Relaxed structures: Zr2NbCN2

In Zr2NbCN2, a fraction x of the C atoms was replaced by Si. Every composition used one cell of 12 atoms with 2 of these sites, and the atoms and the lattice relaxed.

Zr2NbCN2 (Cm), relaxed in PBEsol:
{"group": "Cm", "cell": {"a": 10.579, "b": 5.992, "c": 5.495, "beta": 120.46}, "sites": [["C", "2a", 0.2145, 0, 0.4491], ["C", "2a", 0.2937, 0.5, 0.987], ["N", "2a", 0.0019, 0, 0.604], ["N", "2a", 0.0038, 0.5, 0.588], ["N", "2a", 0.1935, 0.5, 0.4016], ["N", "2a", 0.2881, 0, 0.9977], ["Nb", "4b", 0.1663, 0.2527, 0.6671], ["Zr", "2a", 0.0126, 0, 0.9967], ["Zr", "2a", 0.4939, 0, 0.9804], ["Zr", "4b", 0.3326, 0.2516, 0.3307]]}
